NbMo3Se5Te3 (P3m1)

The starting structure is that of MoSe2 (P6_3/mmc), with 1/4 of the Mo replaced by Nb and 3/8 of the Se replaced by Te in one ordered arrangement.

Method
VASP relaxed the cell in rev-vdW-DF2, with PBE PAW potentials (Se, Nb_sv, Mo_sv, Te), a 450 eV cutoff, Gaussian smearing of 0.1 eV.

Computing times, on virtual CPUs of a shared server
Method | k-points | One run
rev-vdW-DF2 (VASP) | 11×11×1 | not given
r2SCAN (GPAW) | 11×11×1 | 12 min on 8 CPUs
One run is the wall time to compute the 12-atom cell from scratch, at fixed geometry with those k-points, plus any analysis of its bands, orbitals and charges, which differs between methods.

The density of states is a broadened average over interpolated bands, and can be 20% or more from the value at the Fermi level itself. The spins were started parallel, and another order may lie lower.

Structure
data_NbMo3Se5Te3
_symmetry_space_group_name_H-M 'P3m1'
_symmetry_Int_Tables_number 156
_cell_length_a 3.424
_cell_length_b 3.424
_cell_length_c 26.671
_cell_angle_alpha 90
_cell_angle_beta 90
_cell_angle_gamma 120
loop_
_atom_site_label
_atom_site_fract_x
_atom_site_fract_y
_atom_site_fract_z
Se1 0.3333 0.6667 0.4462
Se2 0.6667 0.3333 0.0513
Se3 0.3333 0.6667 0.9369
Se4 0.3333 0.6667 0.8142
Se5 0.6667 0.3333 0.5609
Nb1 0.3333 0.6667 0.1135
Mo1 0.6667 0.3333 0.3857
Mo2 0.6667 0.3333 0.8755
Mo3 0.3333 0.6667 0.6215
Te1 0.6667 0.3333 0.1872
Te2 0.3333 0.6667 0.3153
Te3 0.6667 0.3333 0.6917

Properties
Method | Formation energy (eV/atom) | Density of states within 0.4 eV of E_F (states/eV per atom)
rev-vdW-DF2 | −0.536 | 0.26